Relaxed structures: In2O3

In In2O3, one In atom in 16 was replaced by Na, P or Ca. All runs used one cell of 40 atoms, in which the atoms and the lattice relaxed.

Na substituting for In in In2O3 (R-3c), 1 in 16, spin-polarized, relaxed in r2SCAN:
{"group": "R3", "cell": {"a": 11.023, "c": 14.668}, "sites": [["In", "3a", 0, 0, 0.1422], ["In", "3a", 0, 0, 0.3559], ["In", "3a", 0, 0, 0.8454], ["In", "9b", 0.0009, 0.5003, 0.6441], ["In", "9b", 0.0025, 0.5012, 0.1422], ["In", "9b", 0.0038, 0.5018, 0.8569], ["In", "9b", 0.0046, 0.5043, 0.3582], ["Na", "3a", 0, 0, 0.6355], ["O", "9b", 0.0023, 0.6513, 0.2526], ["O", "9b", 0.0024, 0.3532, 0.7487], ["O", "9b", 0.0174, 0.8327, 0.0834], ["O", "9b", 0.022, 0.2055, 0.5818], ["O", "9b", 0.1488, 0.0031, 0.2499], ["O", "9b", 0.1548, 0.1518, 0.7539], ["O", "9b", 0.1699, 0.6873, 0.0854], ["O", "9b", 0.1704, 0.4853, 0.5833]]}

Na substituting for In in In2O3 (R-3c), 1 in 16, spin-polarized, relaxed in PBEsol:
{"group": "R3", "cell": {"a": 11.037, "c": 14.61}, "sites": [["In", "3a", 0, 0, 0.1416], ["In", "3a", 0, 0, 0.3566], ["In", "3a", 0, 0, 0.8476], ["In", "9b", 0.0015, 0.5005, 0.6432], ["In", "9b", 0.0024, 0.5006, 0.1429], ["In", "9b", 0.0029, 0.501, 0.8577], ["In", "9b", 0.0046, 0.5035, 0.3578], ["Na", "3a", 0, 0, 0.6344], ["O", "9b", 0.0021, 0.3535, 0.7487], ["O", "9b", 0.0022, 0.6507, 0.2524], ["O", "9b", 0.0174, 0.832, 0.0837], ["O", "9b", 0.0216, 0.2031, 0.5816], ["O", "9b", 0.1484, 0.003, 0.2498], ["O", "9b", 0.1548, 0.1515, 0.7538], ["O", "9b", 0.1689, 0.6871, 0.0848], ["O", "9b", 0.1707, 0.4859, 0.5835]]}

Na substituting for In in In2O3 (R-3c), 1 in 16, spin-polarized, relaxed in r2SCAN+rVV10:
{"group": "R3", "cell": {"a": 11.001, "c": 14.586}, "sites": [["In", "3a", 0, 0, 0.1419], ["In", "3a", 0, 0, 0.3562], ["In", "3a", 0, 0, 0.8459], ["In", "9b", 0.0011, 0.5004, 0.6437], ["In", "9b", 0.0027, 0.5011, 0.1421], ["In", "9b", 0.0036, 0.5018, 0.8574], ["In", "9b", 0.0046, 0.5042, 0.3585], ["Na", "3a", 0, 0, 0.6352], ["O", "9b", 0.002, 0.6508, 0.2524], ["O", "9b", 0.0024, 0.3534, 0.7489], ["O", "9b", 0.0175, 0.8326, 0.0834], ["O", "9b", 0.0217, 0.2046, 0.5821], ["O", "9b", 0.1487, 0.0031, 0.2499], ["O", "9b", 0.1547, 0.1512, 0.7535], ["O", "9b", 0.1697, 0.6873, 0.0853], ["O", "9b", 0.1705, 0.4852, 0.5832]]}

P substituting for In in In2O3 (R-3c), 1 in 16, relaxed in r2SCAN:
{"group": "R3", "cell": {"a": 10.955, "c": 14.763}, "sites": [["In", "3a", 0, 0, 0.1418], ["In", "3a", 0, 0, 0.3538], ["In", "3a", 0, 0, 0.8501], ["In", "9b", 0.002, 0.5034, 0.6396], ["In", "9b", 0.0023, 0.5068, 0.1443], ["In", "9b", 0.0027, 0.5021, 0.3607], ["In", "9b", 0.1659, 0.3343, 0.1851], ["O", "9b", 0.0113, 0.1443, 0.5754], ["O", "9b", 0.0118, 0.6919, 0.5893], ["O", "9b", 0.0168, 0.845, 0.7727], ["O", "9b", 0.0189, 0.3406, 0.0829], ["O", "9b", 0.0219, 0.8363, 0.0817], ["O", "9b", 0.1507, 0.0003, 0.2468], ["O", "9b", 0.1627, 0.4689, 0.5873], ["O", "9b", 0.1673, 0.6869, 0.0793], ["P", "3a", 0, 0, 0.6192]]}

P substituting for In in In2O3 (R-3c), 1 in 16, relaxed in PBEsol:
{"group": "R3", "cell": {"a": 10.975, "c": 14.702}, "sites": [["In", "3a", 0, 0, 0.1421], ["In", "3a", 0, 0, 0.3549], ["In", "3a", 0, 0, 0.8511], ["In", "9b", 0.0011, 0.5058, 0.1432], ["In", "9b", 0.0015, 0.5024, 0.6401], ["In", "9b", 0.0017, 0.5018, 0.3609], ["In", "9b", 0.1666, 0.3349, 0.1865], ["O", "9b", 0.0007, 0.1505, 0.2478], ["O", "9b", 0.01, 0.6523, 0.2546], ["O", "9b", 0.0111, 0.1446, 0.5788], ["O", "9b", 0.0117, 0.8474, 0.7659], ["O", "9b", 0.0191, 0.3394, 0.0831], ["O", "9b", 0.0219, 0.8359, 0.0823], ["O", "9b", 0.1633, 0.4704, 0.5863], ["O", "9b", 0.1675, 0.6871, 0.0803], ["P", "3a", 0, 0, 0.6223]]}

P substituting for In in In2O3 (R-3c), 1 in 16, relaxed in r2SCAN+rVV10:
{"group": "R3", "cell": {"a": 10.933, "c": 14.678}, "sites": [["In", "3a", 0, 0, 0.1412], ["In", "3a", 0, 0, 0.3538], ["In", "3a", 0, 0, 0.8511], ["In", "9b", 0.0021, 0.5038, 0.639], ["In", "9b", 0.0023, 0.507, 0.1439], ["In", "9b", 0.003, 0.5018, 0.3607], ["In", "9b", 0.1655, 0.3345, 0.1853], ["O", "9b", 0.0115, 0.6923, 0.5894], ["O", "9b", 0.0118, 0.1448, 0.5761], ["O", "9b", 0.0175, 0.8455, 0.7732], ["O", "9b", 0.0194, 0.3411, 0.0825], ["O", "9b", 0.0219, 0.8361, 0.0814], ["O", "9b", 0.1507, 0.0005, 0.2466], ["O", "9b", 0.1629, 0.469, 0.5871], ["O", "9b", 0.1675, 0.6871, 0.0792], ["P", "3a", 0, 0, 0.6205]]}

Ca substituting for In in In2O3 (R-3c), 1 in 16, spin-polarized, relaxed in r2SCAN:
{"group": "R3", "cell": {"a": 11.047, "c": 14.624}, "sites": [["Ca", "3a", 0, 0, 0.637], ["In", "3a", 0, 0, 0.1423], ["In", "3a", 0, 0, 0.3562], ["In", "3a", 0, 0, 0.853], ["In", "9b", 0.0004, 0.4995, 0.1436], ["In", "9b", 0.0006, 0.5005, 0.6431], ["In", "9b", 0.0007, 0.5005, 0.3569], ["In", "9b", 0.0026, 0.5005, 0.8567], ["O", "9b", 0.0011, 0.3526, 0.7487], ["O", "9b", 0.0025, 0.6506, 0.2519], ["O", "9b", 0.0181, 0.833, 0.0836], ["O", "9b", 0.0204, 0.1989, 0.5812], ["O", "9b", 0.1485, 0.0025, 0.2496], ["O", "9b", 0.1522, 0.1521, 0.7534], ["O", "9b", 0.1679, 0.6855, 0.0844], ["O", "9b", 0.1697, 0.4859, 0.5842]]}

Ca substituting for In in In2O3 (R-3c), 1 in 16, spin-polarized, relaxed in PBEsol:
{"group": "R3", "cell": {"a": 11.054, "c": 14.591}, "sites": [["Ca", "3a", 0, 0, 0.6378], ["In", "3a", 0, 0, 0.1418], ["In", "3a", 0, 0, 0.3568], ["In", "3a", 0, 0, 0.8541], ["In", "9b", 0.0001, 0.4996, 0.1434], ["In", "9b", 0.0007, 0.5004, 0.6426], ["In", "9b", 0.001, 0.5007, 0.3572], ["In", "9b", 0.0021, 0.4998, 0.8571], ["O", "9b", 0.0009, 0.3526, 0.7486], ["O", "9b", 0.0024, 0.6505, 0.2517], ["O", "9b", 0.0185, 0.833, 0.0837], ["O", "9b", 0.0209, 0.1977, 0.5809], ["O", "9b", 0.1481, 0.0023, 0.2495], ["O", "9b", 0.1517, 0.1516, 0.7532], ["O", "9b", 0.1677, 0.6859, 0.0841], ["O", "9b", 0.1695, 0.4852, 0.5845]]}

Ca substituting for In in In2O3 (R-3c), 1 in 16, spin-polarized, relaxed in r2SCAN+rVV10:
{"group": "R3", "cell": {"a": 11.026, "c": 14.545}, "sites": [["Ca", "3a", 0, 0, 0.6365], ["In", "3a", 0, 0, 0.1419], ["In", "3a", 0, 0, 0.3565], ["In", "3a", 0, 0, 0.8532], ["In", "9b", 0.0004, 0.4995, 0.1432], ["In", "9b", 0.0006, 0.5005, 0.6427], ["In", "9b", 0.0007, 0.5005, 0.3572], ["In", "9b", 0.0026, 0.5005, 0.857], ["O", "9b", 0.001, 0.3527, 0.7487], ["O", "9b", 0.0025, 0.6505, 0.2519], ["O", "9b", 0.0182, 0.833, 0.0836], ["O", "9b", 0.0204, 0.199, 0.5815], ["O", "9b", 0.1484, 0.0026, 0.2495], ["O", "9b", 0.152, 0.1518, 0.7533], ["O", "9b", 0.168, 0.6857, 0.0844], ["O", "9b", 0.1698, 0.4858, 0.5842]]}
